Relaxed structures from a DFT study of interstitial Au in SiO2 (P3221)

They can include metastable forms and reference structures, such as a clean host or a free molecule. Learned potentials proposed many of the starting structures, and made any amorphous part.

A periodic cell (AuO48Si24, atomic moments summing to 0.7 μB), relaxed in r2SCAN:
73
Lattice="-4.9196 -8.521 0 -9.8392 0 0 0 0 -10.8317" pbc="T T T"
Si -3.681 -6.175 -10.819
O -9.358 -2.381 -10.491
O -4.566 -1.761 -10.259
O -7.3 -5.709 -10.183
O -12.112 -6.037 -10.068
O -9.634 -6.782 -9.676
O -4.843 -6.438 -9.7
O -6.979 -2.578 -9.658
O -2.095 -2.521 -9.713
Si -3.553 -2.224 -9.091
Si -11.058 -6.556 -8.956
Si -6.292 -6.145 -9.022
Si -8.471 -2.371 -9.021
Au -9.671 -0.292 -9.023
O -9.036 -3.767 -8.384
O -4.07 -3.57 -8.372
O -11.53 -7.968 -8.333
O -6.765 -7.547 -8.347
O -3.477 -1.052 -7.979
O -6.163 -5.056 -7.86
O -10.952 -5.447 -7.788
O -8.022 -1.606 -7.552
Si -7.574 -8.421 -7.229
Si -9.991 -4.286 -7.199
Si -5.008 -4.143 -7.191
Si -7.444 -0.15 -7.135
O -13.487 -7.62 -6.597
O -10.893 -3.078 -6.616
O -8.576 -7.413 -6.484
O -5.715 -2.97 -6.374
O -4.113 -5.043 -6.204
O -1.628 -0.551 -6.159
O -9.112 -4.891 -5.978
O -6.463 -0.468 -5.891
Si -13.49 -6.414 -5.511
Si -1.123 -1.935 -5.478
Si -8.587 -6.272 -5.338
Si -5.978 -1.861 -5.243
O -11.992 -6.238 -4.958
O -7.097 -6.053 -4.758
O -9.524 -1.686 -4.793
O -4.588 -1.51 -4.519
O -4.626 -6.784 -4.278
O -2.144 -2.427 -4.326
O -7.072 -2.436 -4.197
O -9.547 -6.773 -4.14
Si -11.079 -6.577 -3.677
Si -6.069 -6.533 -3.607
Si -8.56 -2.222 -3.607
Si -3.529 -2.215 -3.536
O -4.127 -3.64 -3.075
O -9.121 -3.62 -3.023
O -11.591 -7.883 -2.891
O -6.572 -7.91 -2.938
O -11.16 -5.311 -2.689
O -5.972 -5.404 -2.455
O -8.539 -1.124 -2.417
O -3.36 -1.257 -2.254
Si -10.16 -4.279 -1.972
Si -5.038 -4.223 -1.876
Si -12.525 -8.52 -1.736
Si -2.457 -0.047 -1.703
O -11.123 -3.162 -1.322
O -5.971 -3.079 -1.233
O -13.47 -7.39 -1.055
O -8.331 -7.482 -1.007
O -9.325 -5.058 -0.842
O -4.053 -4.803 -0.731
O -1.414 -0.653 -0.618
O -6.648 -0.628 -0.598
Si -10.907 -2.152 -0.079
Si -8.666 -6.256 -0.022
Si -6.053 -2.013 -0.014
